Orthorhombic Al4As3Sb from first principles

The starting structure is that of In4PAs3 (Pmm2), with In replaced by Al and P replaced by Sb.

Method
Structure relaxed by PBE in the program VASP. Also run on that structure: the hybrid PBEsol0 (PySCF). Relaxed separately: the machine-learned potential PET-MAD-S 1.6 and LAK (VASP).

Computing times, on virtual CPUs of a shared server
Method | k-points | One run
PBE (VASP) | 6×3×4 | not given
LAK (VASP) | 6×3×4 | not given
PBEsol0 (PySCF) | 3×2×2 | 8.8 min on 1 CPU
PET-MAD-S 1.6 | n/a | under 1 s on 1 CPU
One run is the wall time to compute the 8-atom cell from scratch, at fixed geometry with those k-points, plus any analysis of its bands, orbitals and charges, which differs between methods.

Structure
The crystal is orthorhombic (Pmm2). Its primitive cell in POSCAR format:
Al4As3Sb
1.0
0 0 4.143
8.2949 0 0
0 5.8425 0
Al As Sb
4 3 1
Direct
0 0.2357 0.0094
0.5 0 0.5084
0 0.7643 0.0094
0.5 0.5 0.4716
0.5 0.2413 0.2503
0 0 0.7496
0.5 0.7587 0.2503
0 0.5 0.751

Properties
Property | Method and value
Band gap (eV) | PBE gives 0.84, PBEsol0 gives 2.22, LAK gives 1.49
Formation energy (eV/atom) | PBE gives −0.386, PET-MAD-S 1.6 gives −0.503, LAK gives −0.472
Volume per atom (Å³) | PBE gives 25.10, PET-MAD-S 1.6 gives 24.47, LAK gives 25.22
Bulk modulus (GPa) | PBE gives 62, PET-MAD-S 1.6 gives 62, LAK gives 66
Harmonic-mean electron mass (m_e) | PBE gives 0.157, LAK gives 0.262
Shear modulus (GPa) | PBE gives 36, PET-MAD-S 1.6 gives 36, LAK gives 44
Highest TO phonon at Γ (cm⁻¹) | PBE gives 362, PET-MAD-S 1.6 gives 373, LAK gives 380

In PBE the gap is nearly direct; the valence edge is mainly Sb p and As p; the conduction edge is mainly As s and Al s. The tight-binding model GFN1-xTB disagrees on the volume per atom, giving 22.50 Å³.

Stability
At 0 K, PBE finds no imaginary vibration at the zone centre.